Trigonal LiZnFeF6 from first principles

The starting structure is that of LiCdCoF6 (P-31c), with Co replaced by Fe, and Cd replaced by Zn.

VASP relaxed the atoms and the lattice in PBE+U, with PBE PAW potentials (Li_sv, F, Fe_pv, Zn), a 520 eV cutoff, Gaussian smearing of 0.05 eV, U = 5.3 eV on Fe d and 5×5×3 k-points along the computed cell's own vectors. r2SCAN was run once at that geometry, with no U, from the same starting spins. The spins are collinear and spin–orbit coupling is left out, so no moment has an orbital part. An atom's moment is the part within a sphere round it, so the atoms' moments needn't add up to the cell's. In a test, such moments on V to Ni lay typically 0.2 to 0.4 μB from measured ordered moments. In a test, a search of spin orders like the one below ended with antiparallel spins for three in four known antiferromagnets, and with parallel ones for seven in eight ferromagnets.

Computing times, on virtual CPUs of a shared Intel Xeon server
Method | k-points | Work | Runs | Total CPU time
PBE+U (VASP) | 5×5×3 | 1 cell of 18 atoms, relaxed | 5 | 42 min
r2SCAN (VASP) | 5×5×3 | 1 cell of 18 atoms, fixed geometry | 1 | 32 min
A total includes any relaxation, mostly from another method's geometry, and further runs for band edges, spin states, other properties or references, whose cells and meshes can differ.

The PBE+U formation energy is against the pure elements, each relaxed by the same method but with no U on Fe. It includes the fitted corrections of Wang et al. (2021) that the Materials Project uses: −0.462 eV for each F and −2.256 eV for each Fe. In a test on known compounds, such values lay typically 0.05 eV per atom from measured enthalpies, and over 0.18 in one case of ten. It doesn't show whether the crystal is stable against other compounds.

The crystal is trigonal (P-31c). Its 18-atom cell in JSON:
{"lattice_angstrom": [[5.0767, 0.0, 0.0], [-2.5384, 4.3966, 0.0], [0.0, 0.0, 9.0807]], "species": ["Li", "Li", "F", "F", "F", "F", "F", "F", "F", "F", "F", "F", "F", "F", "Fe", "Fe", "Zn", "Zn"], "fractional": [[0.3333, 0.6667, 0.25], [0.6667, 0.3333, 0.75], [0.9883, 0.6565, 0.3688], [0.6682, 0.0117, 0.3688], [0.0117, 0.3435, 0.6312], [0.6565, 0.9883, 0.8688], [0.3318, 0.3435, 0.8688], [0.6565, 0.6682, 0.6312], [0.3435, 0.0117, 0.1312], [0.9883, 0.3318, 0.1312], [0.0117, 0.6682, 0.8688], [0.3318, 0.9883, 0.6312], [0.3435, 0.3318, 0.3688], [0.6682, 0.6565, 0.1312], [0.6667, 0.3333, 0.25], [0.3333, 0.6667, 0.75], [0.0, 0.0, 0.0], [0.0, 0.0, 0.5]]}

Spin moments in μB, in the same order of atoms:
PBE+U: 0.00 0.00 0.08 0.08 −0.08 −0.08 −0.08 −0.08 0.08 0.08 −0.08 −0.08 0.08 0.08 4.42 −4.42 0.00 0.00
r2SCAN: 0.00 0.00 0.10 0.10 −0.10 −0.10 −0.10 −0.10 0.10 0.10 −0.10 −0.10 0.10 0.10 4.28 −4.28 0.00 0.00

Net spin moment of the 18-atom cell: PBE+U gives 0.00 μB, r2SCAN gives 0.00 μB
Formation energy: PBE+U gives −2.762 eV/atom
Volume: PBE+U gives 11.26 Å³ per atom

In PBE+U the state given has antiparallel spins that cancel, and a gap at the computed k-points. Its spins started with sizes of 5 μB on Fe. The crystal was first relaxed from a start with parallel spins, and one other pattern of signs was then tried at that geometry. That lay 2 meV per atom of Fe below the first state, so it was relaxed in its turn and is the one given. The first had parallel spins, with a net moment of 10.00 μB for this cell. So small a difference leaves the true order open. The relaxation kept the symmetry of the atoms and their starting spins. Any distortions of under 0.02 Å were then averaged out.